Relaxed structures: PtPdSi2

The Pd and Pt atoms of PtPdSi2 were arranged in different patterns on the sites that they share. All patterns used one cell of 16 atoms with 8 of these sites, and the atoms and the lattice relaxed.

PtPdSi2 (Cc), relaxed in PBE (VASP):
{"group": "Cc", "cell": {"a": 7.106, "b": 11.268, "c": 7.032, "beta": 120.25}, "sites": [["Pd", "4a", 0.3443, 0.1263, 0.6902], ["Pd", "4a", 0.4076, 0.3715, 0.8115], ["Pt", "4a", 0.35, 0.377, 0.1963], ["Pt", "4a", 0.4026, 0.1222, 0.3053], ["Si", "4a", 0.0383, 0.0351, 0.0815], ["Si", "4a", 0.0427, 0.4629, 0.5762], ["Si", "4a", 0.2111, 0.2155, 0.9227], ["Si", "4a", 0.2122, 0.2871, 0.4228]]}
